Relaxed structures: Zr3TiSi4

In Zr3TiSi4, every Ti atom was replaced by Nb, Hf or Ta. Each began in the structure of Zr3TiSi4, and the atoms and the lattice relaxed within its symmetry.

Zr3TiSi4 (Pm), relaxed in r2SCAN-L (VASP):
{"group": "Pm", "cell": {"a": 5.241, "b": 3.752, "c": 6.904, "beta": 90.54}, "sites": [["Si", "1a", 0.264, 0, 0.379], ["Si", "1a", 0.4799, 0, 0.8577], ["Si", "1b", 0.7635, 0.5, 0.7792], ["Si", "1b", 0.9931, 0.5, 0.2865], ["Ti", "1b", 0.2498, 0.5, 0.6491], ["Zr", "1a", 0.7528, 0, 0.5017], ["Zr", "1a", 0, 0, 0.9998], ["Zr", "1b", 0.5004, 0.5, 0.1485]]}

Zr3TiSi4 (Pm), relaxed in r2SCAN+SOC (our DFT code):
{"group": "Pm", "cell": {"a": 5.246, "b": 3.755, "c": 6.897, "beta": 90.58}, "sites": [["Si", "1a", 0.2642, 0, 0.3788], ["Si", "1a", 0.4799, 0, 0.8576], ["Si", "1b", 0.7631, 0.5, 0.7794], ["Si", "1b", 0.9931, 0.5, 0.2869], ["Ti", "1b", 0.2501, 0.5, 0.6487], ["Zr", "1a", 0.7533, 0, 0.5018], ["Zr", "1a", 0.9997, 0, 0.9998], ["Zr", "1b", 0.5, 0.5, 0.1486]]}

Zr3TiSi4 (Pm), relaxed in HSE06 (our DFT code):
{"group": "Pm", "cell": {"a": 5.235, "b": 3.742, "c": 6.864, "beta": 90.49}, "sites": [["Si", "1a", 0.265, 0, 0.38], ["Si", "1a", 0.4794, 0, 0.8577], ["Si", "1b", 0.7646, 0.5, 0.779], ["Si", "1b", 0.9917, 0.5, 0.286], ["Ti", "1b", 0.2493, 0.5, 0.6497], ["Zr", "1a", 0.0007, 0, 0.9983], ["Zr", "1a", 0.7527, 0, 0.5011], ["Zr", "1b", 0.5001, 0.5, 0.1496]]}

Zr3TiSi4 (Pm), relaxed in LDA (SIESTA):
{"group": "Pm", "cell": {"a": 5.183, "b": 3.711, "c": 6.804, "beta": 90.59}, "sites": [["Si", "1a", 0.2664, 0, 0.3796], ["Si", "1a", 0.478, 0, 0.8578], ["Si", "1b", 0.7658, 0.5, 0.779], ["Si", "1b", 0.9907, 0.5, 0.286], ["Ti", "1b", 0.25, 0.5, 0.6488], ["Zr", "1a", 0.754, 0, 0.5016], ["Zr", "1a", 0.9994, 0, 0.0001], ["Zr", "1b", 0.4991, 0.5, 0.1487]]}

Zr3NbSi4 (Pm), relaxed in PBEsol (our DFT code):
{"group": "Pm", "cell": {"a": 5.218, "b": 3.751, "c": 6.825, "beta": 90.65}, "sites": [["Nb", "1b", 0.2491, 0.5, 0.6489], ["Si", "1a", 0.2642, 0, 0.3754], ["Si", "1a", 0.4842, 0, 0.8614], ["Si", "1b", 0.7638, 0.5, 0.7794], ["Si", "1b", 0.9903, 0.5, 0.2857], ["Zr", "1a", 0.753, 0, 0.502], ["Zr", "1a", 0.9992, 0, 0.9996], ["Zr", "1b", 0.4996, 0.5, 0.1493]]}

Zr3NbSi4 (Pm), relaxed in r2SCAN+SOC (our DFT code):
{"group": "Pm", "cell": {"a": 5.248, "b": 3.772, "c": 6.882, "beta": 90.66}, "sites": [["Nb", "1b", 0.2489, 0.5, 0.6487], ["Si", "1a", 0.2628, 0, 0.3754], ["Si", "1a", 0.4855, 0, 0.8609], ["Si", "1b", 0.7617, 0.5, 0.7795], ["Si", "1b", 0.9922, 0.5, 0.2863], ["Zr", "1a", 0.7526, 0, 0.5022], ["Zr", "1a", 0.9993, 0, 0.9994], ["Zr", "1b", 0.5002, 0.5, 0.1493]]}

Zr3NbSi4 (Pm), relaxed in HSE06 (our DFT code):
{"group": "Pm", "cell": {"a": 5.235, "b": 3.756, "c": 6.856, "beta": 90.57}, "sites": [["Nb", "1b", 0.2488, 0.5, 0.6494], ["Si", "1a", 0.2634, 0, 0.3763], ["Si", "1a", 0.4848, 0, 0.862], ["Si", "1b", 0.7629, 0.5, 0.7787], ["Si", "1b", 0.9912, 0.5, 0.2851], ["Zr", "1a", 0.7522, 0, 0.5016], ["Zr", "1a", 0.9992, 0, 0.9986], ["Zr", "1b", 0.5009, 0.5, 0.1499]]}

Zr3HfSi4 (Pm), relaxed in r2SCAN (our DFT code):
{"group": "Pm", "cell": {"a": 5.292, "b": 3.789, "c": 6.971, "beta": 90.12}, "sites": [["Hf", "1b", 0.2505, 0.5, 0.6494], ["Si", "1a", 0.263, 0, 0.3695], ["Si", "1a", 0.4869, 0, 0.866], ["Si", "1b", 0.763, 0.5, 0.7819], ["Si", "1b", 0.9889, 0.5, 0.2836], ["Zr", "1a", 0.0003, 0, 0.0005], ["Zr", "1a", 0.7512, 0, 0.5016], ["Zr", "1b", 0.4996, 0.5, 0.1491]]}

Zr3HfSi4 (Pm), relaxed in r2SCAN+SOC (our DFT code):
{"group": "Pm", "cell": {"a": 5.291, "b": 3.789, "c": 6.97, "beta": 90.12}, "sites": [["Hf", "1b", 0.2504, 0.5, 0.6495], ["Si", "1a", 0.263, 0, 0.3696], ["Si", "1a", 0.4868, 0, 0.8659], ["Si", "1b", 0.763, 0.5, 0.7818], ["Si", "1b", 0.9889, 0.5, 0.2836], ["Zr", "1a", 0.0004, 0, 0.0005], ["Zr", "1a", 0.7512, 0, 0.5016], ["Zr", "1b", 0.4997, 0.5, 0.1491]]}

Zr3HfSi4 (Pm), relaxed in HSE06 (our DFT code):
{"group": "Pm", "cell": {"a": 5.284, "b": 3.78, "c": 6.952, "beta": 90.06}, "sites": [["Hf", "1b", 0.2501, 0.5, 0.6503], ["Si", "1a", 0.2639, 0, 0.3691], ["Si", "1a", 0.4863, 0, 0.8672], ["Si", "1b", 0.7642, 0.5, 0.7818], ["Si", "1b", 0.9873, 0.5, 0.2827], ["Zr", "1a", 0.0008, 0, 0], ["Zr", "1a", 0.7505, 0, 0.5007], ["Zr", "1b", 0.5003, 0.5, 0.1499]]}

Zr3TaSi4 (Pm), relaxed in r2SCAN (our DFT code):
{"group": "Pm", "cell": {"a": 5.232, "b": 3.778, "c": 6.854, "beta": 90.73}, "sites": [["Si", "1a", 0.2629, 0, 0.376], ["Si", "1a", 0.4855, 0, 0.8605], ["Si", "1b", 0.7622, 0.5, 0.7792], ["Si", "1b", 0.9919, 0.5, 0.2865], ["Ta", "1b", 0.2488, 0.5, 0.6492], ["Zr", "1a", 0.0001, 0, 0.9984], ["Zr", "1a", 0.753, 0, 0.5028], ["Zr", "1b", 0.499, 0.5, 0.149]]}

Zr3TaSi4 (Pm), relaxed in PBEsol (our DFT code):
{"group": "Pm", "cell": {"a": 5.204, "b": 3.758, "c": 6.802, "beta": 90.7}, "sites": [["Si", "1a", 0.2643, 0, 0.3756], ["Si", "1a", 0.4843, 0, 0.8614], ["Si", "1b", 0.7641, 0.5, 0.7793], ["Si", "1b", 0.9898, 0.5, 0.2857], ["Ta", "1b", 0.249, 0.5, 0.6494], ["Zr", "1a", 0.7533, 0, 0.5026], ["Zr", "1a", 0, 0, 0.9987], ["Zr", "1b", 0.4985, 0.5, 0.149]]}

Zr3TaSi4 (Pm), relaxed in r2SCAN-L (VASP):
{"group": "Pm", "cell": {"a": 5.228, "b": 3.775, "c": 6.865, "beta": 90.69}, "sites": [["Si", "1a", 0.2629, 0, 0.3758], ["Si", "1a", 0.4854, 0, 0.8609], ["Si", "1b", 0.7625, 0.5, 0.7792], ["Si", "1b", 0.9917, 0.5, 0.2862], ["Ta", "1b", 0.2484, 0.5, 0.6492], ["Zr", "1a", 0.0004, 0, 0.9986], ["Zr", "1a", 0.7527, 0, 0.5029], ["Zr", "1b", 0.4995, 0.5, 0.1489]]}

Zr3TaSi4 (Pm), relaxed in r2SCAN+SOC (our DFT code):
{"group": "Pm", "cell": {"a": 5.231, "b": 3.776, "c": 6.856, "beta": 90.73}, "sites": [["Si", "1a", 0.2629, 0, 0.3759], ["Si", "1a", 0.4853, 0, 0.8605], ["Si", "1b", 0.7623, 0.5, 0.7793], ["Si", "1b", 0.9919, 0.5, 0.2865], ["Ta", "1b", 0.2487, 0.5, 0.6492], ["Zr", "1a", 0.0001, 0, 0.9984], ["Zr", "1a", 0.753, 0, 0.5028], ["Zr", "1b", 0.4991, 0.5, 0.1489]]}

Zr3TaSi4 (Pm), relaxed in HSE06 (our DFT code):
{"group": "Pm", "cell": {"a": 5.223, "b": 3.761, "c": 6.84, "beta": 90.61}, "sites": [["Si", "1a", 0.2635, 0, 0.3762], ["Si", "1a", 0.485, 0, 0.8624], ["Si", "1b", 0.7635, 0.5, 0.7786], ["Si", "1b", 0.9905, 0.5, 0.285], ["Ta", "1b", 0.2487, 0.5, 0.6498], ["Zr", "1a", 0.7523, 0, 0.5021], ["Zr", "1a", 0.9999, 0, 0.998], ["Zr", "1b", 0.4999, 0.5, 0.1496]]}

Zr3TaSi4 (Pm), relaxed in LDA (SIESTA):
{"group": "Pm", "cell": {"a": 5.178, "b": 3.729, "c": 6.771, "beta": 90.7}, "sites": [["Si", "1a", 0.2651, 0, 0.3763], ["Si", "1a", 0.4834, 0, 0.8616], ["Si", "1b", 0.7652, 0.5, 0.7788], ["Si", "1b", 0.9891, 0.5, 0.2852], ["Ta", "1b", 0.2489, 0.5, 0.6494], ["Zr", "1a", 0, 0, 0.9987], ["Zr", "1a", 0.7533, 0, 0.5025], ["Zr", "1b", 0.4985, 0.5, 0.1491]]}
